Monoclinic Li2Na5AgO4 from first principles

This crystal was built from LiAg3O2 (Ibam) by replacing 83.3% of the Ag by Na in an ordered pattern.

Method
PBE: plane-wave DFT (our DFT code), gave the structure
HSE06@PBE: hybrid DFT (GPAW), at the PBE geometry
MACE-MPA-0: machine-learned potential, relaxed for itself

Computing times, on virtual CPUs of a shared Intel Xeon (Granite Rapids) server
Method | k-points | One run
PBE (our DFT code) | 6×6×6 | 74 s on 1 CPU
HSE06@PBE (GPAW) | 3×3×3 | not given
MACE-MPA-0 | n/a | under 1 s on 1 CPU
One run is the wall time to compute the 12-atom cell from scratch, at fixed geometry with those k-points, plus any analysis of its bands, orbitals and charges, which differs between methods.

The cell's proportions changed by 22% as it relaxed. A machine-learned potential finds that this structure, once disturbed, distorts and gains at least 79 meV per atom. The HSE06@PBE k-mesh misses a band edge, which was reached by a step of 0.09 eV along the PBE bands.

Structure
{"space_group": "C2/m (No. 12)", "abc_angstrom": [11.695, 5.833, 5.619], "angles": [90, 111.96, 90], "sites": [["Li", "4h", 0, 0.2443, 0.5], ["O", "4i", 0.1208, 0, 0.7432], ["O", "4i", 0.596, 0, 0.3853], ["Na", "4e", 0.25, 0.25, 0], ["Na", "4f", 0.25, 0.25, 0.5], ["Ag", "2b", 0, 0.5, 0], ["Na", "2a", 0, 0, 0]]}

Properties
Band gap (eV): PBE gives 1.08, HSE06@PBE gives 2.42
Formation energy (eV/atom): PBE gives −1.087, MACE-MPA-0 gives −1.183
Volume per atom (Å³): PBE gives 14.81, MACE-MPA-0 gives 14.91
Bulk modulus (GPa): PBE gives 41, MACE-MPA-0 gives 40
Harmonic-mean electron mass (m_e): PBE gives 0.645

In PBE the gap is indirect; the valence edge is mainly O p.

Stability
At 0 K, PBE finds it unstable, with imaginary vibration at the zone centre (down to 120i cm⁻¹).